Trigonal TiInBr6 from first principles

TiInBr6 was modelled from TiInF6 (R-3) by replacing F by Br.

Structure relaxed by PBEsol in our DFT code. Relaxed separately: the hybrid HSE06 (our DFT code), the machine-learned potential SevenNet-l3i5 and r2SCAN (our DFT code).

Computing times, on virtual CPUs of a shared AMD EPYC server
Method | k-points | One run
PBEsol (our DFT code) | 7×7×7 | 37 s on 1 CPU
r2SCAN (our DFT code) | 7×7×7 | 43 s on 1 CPU
mBEEF (VASP) | 7×7×7 | not given
HSE06 (our DFT code) | 6×6×6 | 43 s on 6 CPUs
HSE06 (VASP) | 6×6×6 | not given
SevenNet-l3i5 | n/a | under 1 s on 1 CPU
PBEsol+DMFT (w2dynamics) | 6×6×6 | not given
One run is the wall time to compute the 8-atom cell from scratch, at fixed geometry with those k-points, plus any analysis of its bands, orbitals and charges, which differs between methods. HSE06 (VASP) takes its exact exchange from every second k-point along each axis. DMFT's k-points and times are for primitive cells, which can have fewer atoms, and one run covers its bands and all the iterations of its loop.

A machine-learned potential finds that this structure, once disturbed, distorts and gains at least 24 meV per atom. The formation energy's elemental references include the Br2 molecule. HSE06 tends to make a metal's bands too wide and its moments too large, so a GGA is often nearer to measurement. The density of states is a broadened average over interpolated bands, and can be 20% or more from the value at the Fermi level itself.

The crystal is trigonal (R-3). Its primitive cell in POSCAR format:
TiInBr6
1.0
3.2779 1.8925 5.94
-3.2779 1.8925 5.94
0 -3.785 5.94
Br Ti In
6 1 1
Direct
0.097 0.4347 0.7277
0.903 0.5653 0.2723
0.4347 0.7277 0.097
0.5653 0.2723 0.903
0.7277 0.097 0.4347
0.2723 0.903 0.5653
0.5 0.5 0.5
0 0 0

Property | Method and value
Formation energy (eV/atom) | PBEsol gives −1.125, HSE06 gives −1.097, SevenNet-l3i5 gives −1.082, r2SCAN gives −1.262
Volume per atom (Å³) | PBEsol gives 27.64, HSE06 gives 29.43, SevenNet-l3i5 gives 30.08, r2SCAN gives 28.66
Bulk modulus (GPa) | PBEsol gives 24, HSE06 gives 18, SevenNet-l3i5 gives 16, r2SCAN gives 25
Density of states at E_F (states/eV per atom) | PBEsol gives 0.34, HSE06 gives 0.23, r2SCAN gives 0.34
Shear modulus (GPa) | PBEsol gives 16, HSE06 gives 15, SevenNet-l3i5 gives 12, r2SCAN gives 18
Debye temperature from elasticity (K) | PBEsol gives 200, HSE06 gives 192, SevenNet-l3i5 gives 176, r2SCAN gives 210

It has no band gap in PBEsol, and the states at the Fermi level are mainly Ti d and Br p. It has none in HSE06 either. Dynamical mean-field theory (PBEsol+DMFT in w2dynamics; U = 4.6 eV and J = 0.57 eV on Ti d; a static U of 3 eV on Br p) describes the paramagnet at 600 K. Such results depend on U and J, and some true Mott insulators stay metals. The paramagnet is a Fermi liquid. It has a mass enhancement of 1.6 and no large unscreened d moment.

At 0 K, PBEsol finds no imaginary vibration at the zone centre.